CuSn2ZnO4 (I4mm)

CuSn2ZnO4 was derived from MgSn2ZnO4 (I4mm; itself made from SnO by substitution) by replacing Mg by Cu.

How was it computed?
VASP relaxed the cell in PBE+D3(BJ), with PBE PAW potentials (O, Cu, Zn, Sn_d), a 520 eV cutoff, Gaussian smearing of 0.1 eV.

Computing times, on virtual CPUs of a shared server
Method | k-points | One run
PBE+D3(BJ) (VASP) | 9×9×9 | 2.3 min on 2 CPUs
One run is the wall time to compute the 8-atom cell from scratch, at fixed geometry with those k-points, plus any analysis of its bands, orbitals and charges, which differs between methods.

A machine-learned potential finds that this structure, once disturbed, distorts and gains at least 113 meV per atom. The density of states is a broadened average over interpolated bands, and can be 20% or more from the value at the Fermi level itself.

Where are the atoms?
The crystal is tetragonal (I4mm). Its primitive cell in JSON:
{"lattice_angstrom": [[-2.7289, 2.7289, 4.3395], [2.7289, -2.7289, 4.3395], [2.7289, 2.7289, -4.3395]], "species": ["O", "O", "O", "O", "Cu", "Zn", "Sn", "Sn"], "fractional": [[0.5197, 0.5197, 0.4982], [0.0216, 0.5197, 0.0], [0.0216, 0.0216, 0.5018], [0.5197, 0.0216, 0.0], [0.3084, 0.3084, 0.0], [0.8356, 0.8356, 0.0], [0.6367, 0.1367, 0.5], [0.1367, 0.6367, 0.5]]}

What does the calculation predict?
Property | PBE+D3(BJ)
Formation energy (eV/atom) | −0.976
Volume per atom (Å³) | 16.16
Density of states at E_F (states/eV per atom) | 0.22

It has no band gap in PBE+D3(BJ), and the states at the Fermi level are mainly Cu d and O p.